Relaxed structures: AuSe

Films of AuSe with (010) faces were cut to different thicknesses. Each has the bulk's composition, and bare surfaces. The in-plane lattice was held at the bulk's, and all atoms relaxed.

AuSe (C2/m), relaxed in LDA (GPAW):
{"group": "C2/m", "cell": {"a": 7.4, "b": 3.729, "c": 6.535, "beta": 110.9}, "sites": [["Au", "2a", 0, 0, 0], ["Au", "2d", 0, 0.5, 0.5], ["Se", "4i", 0.1802, 0, 0.748]]}

The (010) surface of AuSe (C2/m), 3.7 Å film, relaxed in LDA (GPAW):
8
Lattice="6.5324 -0.0341 0 -2.5982 6.9277 0 0 0 14.8727" pbc="T T F"
Au 3.266 -0.017 5.81
Se 0.848 2.25 7.279
Se 3.086 4.643 7.279
Au -1.299 3.464 7.368
Au 0 0 7.505
Se 4.385 1.179 7.594
Se -0.451 5.714 7.594
Au 1.967 3.447 9.063

The (010) surface of AuSe (C2/m), 5.6 Å film, relaxed in LDA (GPAW):
12
Lattice="6.5324 -0.0341 0 -2.5982 6.9277 0 0 0 16.7455" pbc="T T F"
Se 0.995 2.526 6.318
Se 2.94 4.367 6.318
Au -1.299 3.464 6.5
Au 3.266 -0.017 6.886
Au 0 0 8.373
Se 4.649 1.455 8.373
Au 1.967 3.447 8.373
Se -0.715 5.438 8.373
Au 3.266 -0.017 9.86
Au -1.299 3.464 10.246
Se 0.995 2.526 10.428
Se 2.94 4.367 10.428

The (010) surface of AuSe (C2/m), 7.5 Å film, relaxed in LDA (GPAW):
16
Lattice="6.5324 -0.0341 0 -2.5982 6.9277 0 0 0 18.6182" pbc="T T F"
Se 0.684 2.014 6.607
Se 3.25 4.88 6.607
Au -1.299 3.464 6.684
Au 3.266 -0.017 6.846
Au 1.967 3.447 8.214
Au 0 0 8.281
Se 4.413 1.339 8.636
Se -0.478 5.554 8.636
Se 0.821 2.09 9.982
Se 3.114 4.803 9.982
Au -1.299 3.464 10.337
Au 3.266 -0.017 10.404
Au 1.967 3.447 11.772
Au 0 0 11.934
Se 4.549 1.416 12.011
Se -0.615 5.478 12.011
